Computed properties of Zn4AlVO8 (P2/m)

The starting structure is that of Cd2SnO4 (Pbam), with Sn replaced by equal parts of Al and V and Cd replaced by Zn in one ordered arrangement.

Method
PBE: plane-wave DFT (Quantum ESPRESSO), gave the structure
AM05+U: plane-wave DFT (VASP; U = 3.1 eV on V d, U = 7.5 eV on Zn d), at the PBE geometry
MACE-MPA-0: machine-learned potential, relaxed for itself

Computing times, on virtual CPUs of a shared server
Method | k-points | One run
PBE (Quantum ESPRESSO) | 5×8×3 | 2.4 min on 8 CPUs
AM05+U (VASP) | 5×8×3 | not given
MACE-MPA-0 | n/a | under 1 s on 1 CPU
One run is the wall time to compute the 14-atom cell from scratch, at fixed geometry with those k-points, plus any analysis of its bands, orbitals and charges, which differs between methods.

A machine-learned potential finds that this structure, once disturbed, distorts and gains at least 11 meV per atom.

Structure
{"space_group": "P2/m (No. 10)", "abc_angstrom": [5.244, 2.981, 9.427], "angles": [90, 94.21, 90], "sites": [["O", "2m", 0.2967, 0, 0.1114], ["O", "2m", 0.2732, 0, 0.6508], ["O", "2n", 0.3213, 0.5, 0.4011], ["O", "2n", 0.8724, 0.5, 0.1107], ["Al", "1g", 0.5, 0, 0.5], ["V", "1a", 0, 0, 0], ["Zn", "2n", 0.027, 0.5, 0.6657], ["Zn", "2n", 0.4992, 0.5, 0.2048]]}

Al has 6 O at 1.92 to 1.96 Å; V has 6 O at 1.81 to 1.96 Å.

Properties
Property | Method and value
Band gap (eV) | PBE gives 0.63, AM05+U gives 1.12
Formation energy (eV/atom) | PBE gives −1.805
Volume per atom (Å³) | PBE gives 10.50, MACE-MPA-0 gives 10.63
Harmonic-mean electron mass (m_e) | PBE gives 0.876
Harmonic-mean hole mass (m_e) | PBE gives 0.74

In PBE the gap is direct; the valence edge is mainly O p; the conduction edge is mainly V d.

Stability
At 0 K, MACE-MPA-0 finds it unstable against strain.